Computed properties of YInOSe (R3m)

This crystal was modelled from YAgOTe (R3m; itself made from SrO by substitution) by replacing Te by Se, then replacing Ag by In.

PBEsol: plane-wave DFT (VASP), gave the structure
MACE-MPA-0: machine-learned potential, relaxed for itself

Computing times, on virtual CPUs of a shared server
Method | k-points | One run
PBEsol (VASP) | 11×11×11 | 3.3 min on 1 CPU
MACE-MPA-0 | n/a | under 1 s on 1 CPU
One run is the wall time to compute the 4-atom cell from scratch, at fixed geometry with those k-points, plus any analysis of its bands, orbitals and charges, which differs between methods.

The cell's proportions changed by 35% as it relaxed. A machine-learned potential finds that this structure, once disturbed, distorts and gains at least 13 meV per atom. In PBEsol, the valence edge lies off the points of symmetry and was only roughly located, which at times puts the hole mass 10% or more off.

The crystal is trigonal (R3m). Its primitive cell in fractional coordinates:
a, b, c = 3.705, 3.705, 7.894 Å; α, β, γ = 103.57°, 103.57°, 60°
O 0.0422 0.0422 0.1266
Y 0.7323 0.7323 0.1968
In 0.2369 0.2369 0.7107
Se 0.4886 0.4886 0.4658

Y has 3 O at 2.20 and 3 Se at 2.96 Å; In has 3 Se at 2.84 Å.

Property | PBEsol | MACE-MPA-0
Band gap (eV) | 1.06 | n/a
Formation energy (eV/atom) | −1.877 | −1.900
Volume per atom (Å³) | 22.59 | 23.46
Bulk modulus (GPa) | n/a | 51
Harmonic-mean electron mass (m_e) | 0.548 | n/a
Harmonic-mean hole mass (m_e) | 0.44 | n/a

In PBEsol the gap is indirect; the valence edge is mainly Se p.

At 0 K, MACE-MPA-0 finds no imaginary vibration in a supercell of 16 atoms.